Relaxed structures: Fe2Rh8Zn2SnPb3

A uniaxial stress strained Fe2Rh8Zn2SnPb3 along [001]. Positive strain is tensile. The atoms and the rest of the lattice relaxed, so that the only stress is the imposed one.

Fe2Rh8Zn2SnPb3 (I4/mmm), -1.6% uniaxial strain along [001], spin-polarized, relaxed in PBEsol:
{"group": "I4/mmm", "cell": {"a": 5.984, "c": 13.605}, "sites": [["Fe", "4e", 0, 0, 0.2491], ["Pb", "2b", 0, 0, 0.5], ["Pb", "4d", 0, 0.5, 0.25], ["Rh", "16m", 0.2468, 0.2468, 0.124], ["Sn", "2a", 0, 0, 0], ["Zn", "4c", 0, 0.5, 0]]}

Fe2Rh8Zn2SnPb3 (I4/mmm), -1.6% uniaxial strain along [001], spin-polarized, relaxed in r2SCAN:
{"group": "I4/mmm", "cell": {"a": 6.043, "c": 13.58}, "sites": [["Fe", "4e", 0, 0, 0.2493], ["Pb", "2b", 0, 0, 0.5], ["Pb", "4d", 0, 0.5, 0.25], ["Rh", "16m", 0.2467, 0.2467, 0.1238], ["Sn", "2a", 0, 0, 0], ["Zn", "4c", 0, 0.5, 0]]}

Fe2Rh8Zn2SnPb3 (I4/mmm), -0.8% uniaxial strain along [001], spin-polarized, relaxed in PBEsol:
{"group": "I4/mmm", "cell": {"a": 5.963, "c": 13.716}, "sites": [["Fe", "4e", 0, 0, 0.249], ["Pb", "2b", 0, 0, 0.5], ["Pb", "4d", 0, 0.5, 0.25], ["Rh", "16m", 0.2469, 0.2469, 0.124], ["Sn", "2a", 0, 0, 0], ["Zn", "4c", 0, 0.5, 0]]}

Fe2Rh8Zn2SnPb3 (I4/mmm), -0.8% uniaxial strain along [001], spin-polarized, relaxed in r2SCAN:
{"group": "I4/mmm", "cell": {"a": 6.022, "c": 13.691}, "sites": [["Fe", "4e", 0, 0, 0.2492], ["Pb", "2b", 0, 0, 0.5], ["Pb", "4d", 0, 0.5, 0.25], ["Rh", "16m", 0.2467, 0.2467, 0.1239], ["Sn", "2a", 0, 0, 0], ["Zn", "4c", 0, 0.5, 0]]}

Fe2Rh8Zn2SnPb3 (I4/mmm), +0.8% uniaxial strain along [001], spin-polarized, relaxed in PBEsol:
{"group": "I4/mmm", "cell": {"a": 5.923, "c": 13.937}, "sites": [["Fe", "4e", 0, 0, 0.249], ["Pb", "2b", 0, 0, 0.5], ["Pb", "4d", 0, 0.5, 0.25], ["Rh", "16m", 0.247, 0.247, 0.1242], ["Sn", "2a", 0, 0, 0], ["Zn", "4c", 0, 0.5, 0]]}

Fe2Rh8Zn2SnPb3 (I4/mmm), +0.8% uniaxial strain along [001], spin-polarized, relaxed in r2SCAN:
{"group": "I4/mmm", "cell": {"a": 5.983, "c": 13.912}, "sites": [["Fe", "4e", 0, 0, 0.249], ["Pb", "2b", 0, 0, 0.5], ["Pb", "4d", 0, 0.5, 0.25], ["Rh", "16m", 0.2469, 0.2469, 0.124], ["Sn", "2a", 0, 0, 0], ["Zn", "4c", 0, 0.5, 0]]}

Fe2Rh8Zn2SnPb3 (I4/mmm), +1.6% uniaxial strain along [001], spin-polarized, relaxed in PBEsol:
{"group": "I4/mmm", "cell": {"a": 5.904, "c": 14.048}, "sites": [["Fe", "4e", 0, 0, 0.249], ["Pb", "2b", 0, 0, 0.5], ["Pb", "4d", 0, 0.5, 0.25], ["Rh", "16m", 0.2471, 0.2471, 0.1243], ["Sn", "2a", 0, 0, 0], ["Zn", "4c", 0, 0.5, 0]]}

Fe2Rh8Zn2SnPb3 (I4/mmm), +1.6% uniaxial strain along [001], spin-polarized, relaxed in r2SCAN:
{"group": "I4/mmm", "cell": {"a": 5.964, "c": 14.022}, "sites": [["Fe", "4e", 0, 0, 0.249], ["Pb", "2b", 0, 0, 0.5], ["Pb", "4d", 0, 0.5, 0.25], ["Rh", "16m", 0.247, 0.247, 0.1241], ["Sn", "2a", 0, 0, 0], ["Zn", "4c", 0, 0.5, 0]]}

Fe2Rh8Zn2SnPb3 (I4/mmm), +1.6% uniaxial strain along [001], other dimensions held, spin-polarized, relaxed in PBEsol:
{"group": "I4/mmm", "cell": {"a": 5.942, "c": 14.048}, "sites": [["Fe", "4e", 0, 0, 0.2487], ["Pb", "2b", 0, 0, 0.5], ["Pb", "4d", 0, 0.5, 0.25], ["Rh", "16m", 0.2469, 0.2469, 0.1243], ["Sn", "2a", 0, 0, 0], ["Zn", "4c", 0, 0.5, 0]]}

Fe2Rh8Zn2SnPb3 (I4/mmm), +1.6% uniaxial strain along [001], other dimensions held, spin-polarized, relaxed in r2SCAN:
{"group": "I4/mmm", "cell": {"a": 6.002, "c": 14.022}, "sites": [["Fe", "4e", 0, 0, 0.2488], ["Pb", "2b", 0, 0, 0.5], ["Pb", "4d", 0, 0.5, 0.25], ["Rh", "16m", 0.2468, 0.2468, 0.1241], ["Sn", "2a", 0, 0, 0], ["Zn", "4c", 0, 0.5, 0]]}
